Crystal record: Mg4Zn3Ga (P4/mmm)

This crystal was built from Mg4Au3Ga (P4/mmm) by replacing Au by Zn.

How was it computed?
The geometry is from r2SCAN (our DFT code, 500 eV cutoff) under symmetry constraints. Values from the hybrid HSE06 (our DFT code), PBEsol (our DFT code) and the machine-learned potential SevenNet-l3i5 follow a separate relaxation.

Computing times, on virtual CPUs of a shared AMD EPYC server
Method | k-points | One run
r2SCAN (our DFT code) | 11×11×3 | 35 s on 1 CPU
r2SCAN (VASP) | 11×11×3 | not given
PBEsol (our DFT code) | 11×11×3 | 23 s on 1 CPU
MS-B86bl (VASP) | 11×11×3 | not given
r2SCAN+SOC (our DFT code) | 11×11×3 | 70 s on 1 CPU
HSE06 (our DFT code) | 9×9×3 | 45 s on 4 CPUs
SevenNet-l3i5 | n/a | under 1 s on 1 CPU
One run is the wall time to compute the 8-atom cell from scratch, at fixed geometry with those k-points, plus any analysis of its bands, orbitals and charges, which differs between methods.

A machine-learned potential finds that this structure, once disturbed, distorts and gains at least 11 meV per atom. HSE06 tends to make a metal's bands too wide and its moments too large, so a GGA is often nearer to measurement. The density of states is a broadened average over interpolated bands, and can be 20% or more from the value at the Fermi level itself.

Where are the atoms?
Tetragonal, P4/mmm (No. 123), with a = 3.242 Å, c = 13.482 Å
Mg 2g (0, 0, 0.1212), 2g (0, 0, 0.3673)
Ga 1d (1/2, 1/2, 1/2)
Zn 1c (1/2, 1/2, 0), 2h (1/2, 1/2, 0.2431)

What does the calculation predict?
Property | Method and value
Formation energy (eV/atom) | r2SCAN gives −0.078, HSE06 gives −0.061, PBEsol gives −0.077, SevenNet-l3i5 gives −0.087
Volume per atom (Å³) | r2SCAN gives 17.71, HSE06 gives 18.42, PBEsol gives 17.64, SevenNet-l3i5 gives 18.37
Bulk modulus (GPa) | SevenNet-l3i5 gives 48
Density of states at E_F (states/eV per atom) | r2SCAN gives 0.32, HSE06 gives 0.27, PBEsol gives 0.33
Highest phonon at Γ (cm⁻¹) | PBEsol gives 235, SevenNet-l3i5 gives 198

It has no band gap in r2SCAN. It has none in HSE06 either. The hybrid HSE12+SOC in our DFT code has no result, as its relaxation didn't settle in 14 steps.

What is known of its stability?
At 0 K, PBEsol finds it unstable against strain, though HSE06 finds no imaginary vibration at the zone centre.